Crystal record: Cr2NbMoN4 (P3m1)

This crystal was built from Ti2NbMoN4 (P3m1; itself made from MoN by substitution) by replacing Ti by Cr.

The geometry is from PBEsol (VASP, 520 eV cutoff) under symmetry constraints. Values from the machine-learned potential PET-OMat-S follow a separate relaxation.

Computing times, on virtual CPUs of a shared server
Method | k-points | Work | Runs | Total CPU time
PBEsol (VASP) | 16×16×4 | 6 cells of 8 atoms, relaxed | 47 | 3.7 h
LAK (VASP) | 16×16×4 | 6 cells of 8 atoms, fixed geometry | 21 | 1.7 h
PET-OMat-S | n/a | 6 cells of 8 atoms, relaxed, some with phonons and elastic constants | 320 | 1.9 min
This crystal was computed as one of a series. A total includes any relaxation, mostly from another method's geometry, and further runs for band edges, spin states, other properties or references, whose cells and meshes can differ.

The properties listed below are for a state with no moment on Cr. The density of states is a broadened average over interpolated bands, and can be 20% or more from the value at the Fermi level itself.

Method | Formation energy (eV/atom) | Volume per atom (Å³) | Bulk modulus (GPa) | Density of states at E_F (states/eV per atom)
PBEsol | −0.791 | 9.06 | n/a | 0.49
PET-OMat-S | −0.619 | 9.46 | 277 | n/a

It has no band gap in PBEsol, and the states at the Fermi level are mainly Cr d.

At 0 K, PET-OMat-S finds no imaginary vibration in a supercell of 32 atoms.

The crystal is trigonal (P3m1). Its primitive cell in JSON:
{"lattice_angstrom": [[1.3908, -2.4089, 0.0], [-2.7815, 0.0, 0.0], [0.0, 0.0, -10.8188]], "species": ["N", "N", "N", "N", "Cr", "Cr", "Nb", "Mo"], "fractional": [[0.3333, 0.6667, 0.6115], [0.6667, 0.3333, 0.3776], [0.6667, 0.3333, 0.148], [0.3333, 0.6667, 0.8644], [0.0, 0.0, 0.2613], [0.0, 0.0, 0.4914], [0.0, 0.0, 0.0077], [0.0, 0.0, 0.7382]]}